Relaxed structures: HfPtSSe3

Biaxial strain was applied to HfPtSSe3 in the (0001) plane. Positive strain is tensile. The atoms and the rest of the lattice relaxed, so that the only stress is the imposed one.

HfPtSSe3 (P3m1), relaxed in HSE06+D3 (VASP):
{"group": "P3m1", "cell": {"a": 3.681, "c": 11.725}, "sites": [["Hf", "1b", "1/3", "2/3", 0.4928], ["Pt", "1b", "1/3", "2/3", 0.001], ["S", "1a", 0, 0, 0.375], ["Se", "1a", 0, 0, 0.8902], ["Se", "1c", "2/3", "1/3", 0.1118], ["Se", "1c", "2/3", "1/3", 0.6291]]}

HfPtSSe3 (P3m1), relaxed in optB88-vdW (CP2K):
{"group": "P3m1", "cell": {"a": 3.726, "c": 11.639}, "sites": [["Hf", "1b", "1/3", "2/3", 0.4897], ["Pt", "1b", "1/3", "2/3", 0.0036], ["S", "1a", 0, 0, 0.3714], ["Se", "1a", 0, 0, 0.8871], ["Se", "1c", "2/3", "1/3", 0.12], ["Se", "1c", "2/3", "1/3", 0.6282]]}

HfPtSSe3 (P3m1), +1.5% biaxial strain in the (0001) plane, relaxed in HSE06+D3 (VASP):
{"group": "P3m1", "cell": {"a": 3.735, "c": 11.561}, "sites": [["Hf", "1b", "1/3", "2/3", 0.4925], ["Pt", "1b", "1/3", "2/3", 0.0011], ["S", "1a", 0, 0, 0.3754], ["Se", "1a", 0, 0, 0.8914], ["Se", "1c", "2/3", "1/3", 0.1109], ["Se", "1c", "2/3", "1/3", 0.6288]]}

HfPtSSe3 (P3m1), +1.5% biaxial strain in the (0001) plane, relaxed in rVV10 (our DFT code):
{"group": "P3m1", "cell": {"a": 3.814, "c": 11.396}, "sites": [["Hf", "1b", "1/3", "2/3", 0.4909], ["Pt", "1b", "1/3", "2/3", 0.0017], ["S", "1a", 0, 0, 0.3716], ["Se", "1a", 0, 0, 0.8861], ["Se", "1c", "2/3", "1/3", 0.1175], ["Se", "1c", "2/3", "1/3", 0.6321]]}

HfPtSSe3 (P3m1), +1.5% biaxial strain in the (0001) plane, relaxed in r2SCAN+D3(BJ) (our DFT code):
{"group": "P3m1", "cell": {"a": 3.749, "c": 11.467}, "sites": [["Hf", "1b", "1/3", "2/3", 0.4916], ["Pt", "1b", "1/3", "2/3", 0.0019], ["S", "1a", 0, 0, 0.3732], ["Se", "1a", 0, 0, 0.8898], ["Se", "1c", "2/3", "1/3", 0.114], ["Se", "1c", "2/3", "1/3", 0.6295]]}

HfPtSSe3 (P3m1), +3% biaxial strain in the (0001) plane, relaxed in HSE06+D3 (VASP):
{"group": "P3m1", "cell": {"a": 3.79, "c": 11.4}, "sites": [["Hf", "1b", "1/3", "2/3", 0.4924], ["Pt", "1b", "1/3", "2/3", 0.0009], ["S", "1a", 0, 0, 0.3761], ["Se", "1a", 0, 0, 0.8923], ["Se", "1c", "2/3", "1/3", 0.1097], ["Se", "1c", "2/3", "1/3", 0.6286]]}

HfPtSSe3 (P3m1), +3% biaxial strain in the (0001) plane, relaxed in rVV10 (our DFT code):
{"group": "P3m1", "cell": {"a": 3.871, "c": 11.229}, "sites": [["Hf", "1b", "1/3", "2/3", 0.4907], ["Pt", "1b", "1/3", "2/3", 0.0016], ["S", "1a", 0, 0, 0.3723], ["Se", "1a", 0, 0, 0.8869], ["Se", "1c", "2/3", "1/3", 0.1165], ["Se", "1c", "2/3", "1/3", 0.632]]}

HfPtSSe3 (P3m1), +3% biaxial strain in the (0001) plane, relaxed in r2SCAN+D3(BJ) (our DFT code):
{"group": "P3m1", "cell": {"a": 3.805, "c": 11.312}, "sites": [["Hf", "1b", "1/3", "2/3", 0.4915], ["Pt", "1b", "1/3", "2/3", 0.0018], ["S", "1a", 0, 0, 0.3739], ["Se", "1a", 0, 0, 0.8908], ["Se", "1c", "2/3", "1/3", 0.1129], ["Se", "1c", "2/3", "1/3", 0.6292]]}

HfPtSSe3 (P3m1), +4.5% biaxial strain in the (0001) plane, relaxed in HSE06+D3 (VASP):
{"group": "P3m1", "cell": {"a": 3.846, "c": 11.233}, "sites": [["Hf", "1b", "1/3", "2/3", 0.4921], ["Pt", "1b", "1/3", "2/3", 0.001], ["S", "1a", 0, 0, 0.3767], ["Se", "1a", 0, 0, 0.8932], ["Se", "1c", "2/3", "1/3", 0.1087], ["Se", "1c", "2/3", "1/3", 0.6283]]}

HfPtSSe3 (P3m1), +4.5% biaxial strain in the (0001) plane, relaxed in rVV10 (our DFT code):
{"group": "P3m1", "cell": {"a": 3.927, "c": 11.061}, "sites": [["Hf", "1b", "1/3", "2/3", 0.4904], ["Pt", "1b", "1/3", "2/3", 0.0016], ["S", "1a", 0, 0, 0.373], ["Se", "1a", 0, 0, 0.8876], ["Se", "1c", "2/3", "1/3", 0.1156], ["Se", "1c", "2/3", "1/3", 0.6317]]}

HfPtSSe3 (P3m1), +4.5% biaxial strain in the (0001) plane, relaxed in r2SCAN+D3(BJ) (our DFT code):
{"group": "P3m1", "cell": {"a": 3.86, "c": 11.153}, "sites": [["Hf", "1b", "1/3", "2/3", 0.4912], ["Pt", "1b", "1/3", "2/3", 0.0017], ["S", "1a", 0, 0, 0.3747], ["Se", "1a", 0, 0, 0.8917], ["Se", "1c", "2/3", "1/3", 0.1118], ["Se", "1c", "2/3", "1/3", 0.6289]]}

HfPtSSe3 (P3m1), +4.5% biaxial strain in the (0001) plane, relaxed in optB88-vdW (CP2K):
{"group": "P3m1", "cell": {"a": 3.893, "c": 11.12}, "sites": [["Hf", "1b", "1/3", "2/3", 0.4891], ["Pt", "1b", "1/3", "2/3", 0.0031], ["S", "1a", 0, 0, 0.3731], ["Se", "1a", 0, 0, 0.8889], ["Se", "1c", "2/3", "1/3", 0.1173], ["Se", "1c", "2/3", "1/3", 0.6284]]}

HfPtSSe3 (P3m1), +4.5% biaxial strain in the (0001) plane, other dimensions held, relaxed in HSE06+D3 (VASP):
{"group": "P3m1", "cell": {"a": 3.846, "c": 11.732}, "sites": [["Hf", "1b", "1/3", "2/3", 0.4932], ["Pt", "1b", "1/3", "2/3", 0.0002], ["S", "1a", 0, 0, 0.3823], ["Se", "1a", 0, 0, 0.8966], ["Se", "1c", "2/3", "1/3", 0.1039], ["Se", "1c", "2/3", "1/3", 0.6238]]}

HfPtSSe3 (P3m1), +4.5% biaxial strain in the (0001) plane, other dimensions held, relaxed in rVV10 (our DFT code):
{"group": "P3m1", "cell": {"a": 3.927, "c": 11.561}, "sites": [["Hf", "1b", "1/3", "2/3", 0.4913], ["Pt", "1b", "1/3", "2/3", 0.0011], ["S", "1a", 0, 0, 0.3783], ["Se", "1a", 0, 0, 0.8913], ["Se", "1c", "2/3", "1/3", 0.111], ["Se", "1c", "2/3", "1/3", 0.627]]}

HfPtSSe3 (P3m1), +4.5% biaxial strain in the (0001) plane, other dimensions held, relaxed in r2SCAN+D3(BJ) (our DFT code):
{"group": "P3m1", "cell": {"a": 3.86, "c": 11.617}, "sites": [["Hf", "1b", "1/3", "2/3", 0.4918], ["Pt", "1b", "1/3", "2/3", 0.0015], ["S", "1a", 0, 0, 0.3794], ["Se", "1a", 0, 0, 0.8952], ["Se", "1c", "2/3", "1/3", 0.1078], ["Se", "1c", "2/3", "1/3", 0.6244]]}
